Monoclinic Na2Co2Nb4O13 from first principles

The starting structure is that of K2Fe2Nb4O13 (C2/m), with Fe replaced by Co, and K replaced by Na.

Method
VASP relaxed the atoms and the lattice in PBE+U, with PBE PAW potentials (O, Na_pv, Co, Nb_pv), a 520 eV cutoff, Gaussian smearing of 0.05 eV, U = 3.32 eV on Co d and 6×6×3 k-points along the computed cell's own vectors. r2SCAN was run once at that geometry, with no U, from the same starting spins. The spins are collinear and spin–orbit coupling is left out, so no moment has an orbital part. An atom's moment is the part within a sphere round it, so the atoms' moments needn't add up to the cell's. In a test, such moments on V to Ni lay typically 0.2 to 0.4 μB from measured ordered moments. In a test, a search of spin orders like the one below ended with antiparallel spins for three in four known antiferromagnets, and with parallel ones for seven in eight ferromagnets.

Computing times, on virtual CPUs of a shared Intel Xeon server
Method | k-points | Work | Runs | Total CPU time
PBE+U (VASP) | 6×6×3 | 1 cell of 21 atoms, relaxed | 3 | 4.3 h
r2SCAN (VASP) | 6×6×3 | 1 cell of 21 atoms, fixed geometry | 1 | 2.5 h
A total includes any relaxation, mostly from another method's geometry, and further runs for band edges, spin states, other properties or references, whose cells and meshes can differ.

The PBE+U formation energy is against the pure elements, each relaxed by the same method but with no U on Co. It includes the fitted corrections of Wang et al. (2021) that the Materials Project uses: −0.687 eV for each O and −1.638 eV for each Co. In a test on known compounds, such values lay typically 0.05 eV per atom from measured enthalpies, and over 0.18 in one case of ten. It doesn't show whether the crystal is stable against other compounds.

Results
Property | Method and value
Net spin moment of the 21-atom cell | PBE+U gives 6.00 μB, r2SCAN gives 6.00 μB
Formation energy | PBE+U gives −2.601 eV/atom
Volume | PBE+U gives 13.95 Å³ per atom

In PBE+U the state given has parallel spins, and a gap at the computed k-points. Its spins started with sizes of 4 μB on Co and 0.6 μB on Nb. The crystal was first relaxed from a start with parallel spins, and one other pattern of signs was then tried at that geometry. The first state is the one given. The other had antiparallel spins that cancel, and lay within 1 meV per atom of Co of it, above or below. So small a difference leaves the true order open. The relaxation kept the symmetry of the atoms and their starting spins. Any distortions of under 0.02 Å were then averaged out.

Structure
The crystal is monoclinic (C2/m). Its 21-atom cell in extended XYZ format, in Å:
21
Lattice="0 -3.8523 0 -7.9255 1.9262 -0.0954 1.5481 0 -9.5788" pbc="T T T"
O -1.027 -1.926 -5.946
O -5.35 0 -3.729
O 0.774 0 -4.789
O -1.687 -1.926 -9.016
O -4.69 0 -0.658
O -2.014 0 -4.021
O -4.363 -1.926 -5.654
O 0.36 0 -7.784
O -3.999 -1.926 -2.493
O -2.378 0 -7.181
O -6.737 -1.926 -1.89
O -1.808 0 -1.082
O -4.569 -1.926 -8.592
Na -0.403 -1.926 -2.105
Na -5.975 0 -7.569
Co -3.095 -1.926 -7.17
Co -3.283 0 -2.505
Nb -5.332 -1.926 -0.719
Nb -5.355 -1.926 -4.133
Nb -1.045 0 -8.955
Nb -1.023 0 -5.541

Spin moments in μB, in the same order of atoms:
PBE+U: 0.02 0.02 0.00 0.02 0.02 0.03 0.03 0.01 0.07 0.07 0.01 0.03 0.03 0.00 0.00 2.72 2.72 0.02 0.03 0.02 0.03
r2SCAN: 0.03 0.03 0.00 0.03 0.03 0.04 0.04 0.01 0.09 0.09 0.01 0.04 0.04 0.00 0.00 2.68 2.68 0.01 0.02 0.01 0.02